Relaxed structures: Cd2PI

In Cd2PI, every Cd atom was replaced by Mg, Zn or Hg. Each began in the structure of Cd2PI, and the atoms and the lattice relaxed within its symmetry.

Cd2PI (P3m1), relaxed in PBE+D3(BJ) (VASP):
{"group": "P3m1", "cell": {"a": 4.367, "c": 7.571}, "sites": [["Cd", "1b", "1/3", "2/3", 0.0739], ["Cd", "1c", "2/3", "1/3", 0.4183], ["I", "1c", "2/3", "1/3", 0.8597], ["P", "1b", "1/3", "2/3", 0.3981]]}

Hg2PI (P3m1), held on the lattice of Cd2PI, relaxed in PBE+D3(BJ) (VASP):
{"group": "P3m1", "cell": {"a": 4.367, "c": 7.57}, "sites": [["Hg", "1b", "1/3", "2/3", 0.0771], ["Hg", "1c", "2/3", "1/3", 0.42], ["I", "1c", "2/3", "1/3", 0.8538], ["P", "1b", "1/3", "2/3", 0.399]]}
